Relaxed structures: SrCaF4

In SrCaF4, every Ca atom was replaced by Mg, Cd or Ba. Each began in the structure of SrCaF4, and the atoms and the lattice relaxed within its symmetry.

SrCaF4 (P4/nmm), relaxed in PBEsol (Quantum ESPRESSO):
{"group": "P4/nmm", "origin": 2, "cell": {"a": 3.942, "c": 11.224}, "sites": [["Ca", "2c", 0.25, 0.25, 0.6185], ["F", "2a", 0.25, 0.75, 0], ["F", "2b", 0.25, 0.75, 0.5], ["F", "4f", 0.25, 0.75, 0.2623], ["Sr", "2c", 0.25, 0.25, 0.1313]]}

SrCaF4 (P4/nmm), relaxed in vdW-DF-cx (SIESTA):
{"group": "P4/nmm", "origin": 2, "cell": {"a": 3.978, "c": 11.331}, "sites": [["Ca", "2c", 0.25, 0.25, 0.6185], ["F", "2a", 0.25, 0.75, 0], ["F", "2b", 0.25, 0.75, 0.5], ["F", "4f", 0.25, 0.75, 0.2623], ["Sr", "2c", 0.25, 0.25, 0.1313]]}

SrMgF4 (P4/nmm), unstable to distortion according to a learned potential, relaxed in vdW-DF-cx (SIESTA):
{"group": "P4/nmm", "origin": 2, "cell": {"a": 3.794, "c": 11.115}, "sites": [["F", "2a", 0.25, 0.75, 0], ["F", "2b", 0.25, 0.75, 0.5], ["F", "4f", 0.25, 0.75, 0.2775], ["Mg", "2c", 0.25, 0.25, 0.6102], ["Sr", "2c", 0.25, 0.25, 0.1388]]}

SrCdF4 (P4/nmm), unstable to distortion according to a learned potential, relaxed in vdW-DF-cx (SIESTA):
{"group": "P4/nmm", "origin": 2, "cell": {"a": 3.961, "c": 11.256}, "sites": [["Cd", "2c", 0.25, 0.25, 0.6172], ["F", "2a", 0.25, 0.75, 0], ["F", "2b", 0.25, 0.75, 0.5], ["F", "4f", 0.25, 0.75, 0.2639], ["Sr", "2c", 0.25, 0.25, 0.1325]]}

BaSrF4 (P4/nmm), relaxed in PBEsol (Quantum ESPRESSO):
{"group": "P4/nmm", "origin": 2, "cell": {"a": 4.197, "c": 11.99}, "sites": [["Ba", "2c", 0.25, 0.25, 0.6327], ["F", "2a", 0.25, 0.75, 0], ["F", "2b", 0.25, 0.75, 0.5], ["F", "4f", 0.25, 0.75, 0.2349], ["Sr", "2c", 0.25, 0.25, 0.1171]]}

BaSrF4 (P4/nmm), relaxed in vdW-DF-cx (SIESTA):
{"group": "P4/nmm", "origin": 2, "cell": {"a": 4.225, "c": 12.062}, "sites": [["Ba", "2c", 0.25, 0.25, 0.6323], ["F", "2a", 0.25, 0.75, 0], ["F", "2b", 0.25, 0.75, 0.5], ["F", "4f", 0.25, 0.75, 0.2356], ["Sr", "2c", 0.25, 0.25, 0.1175]]}
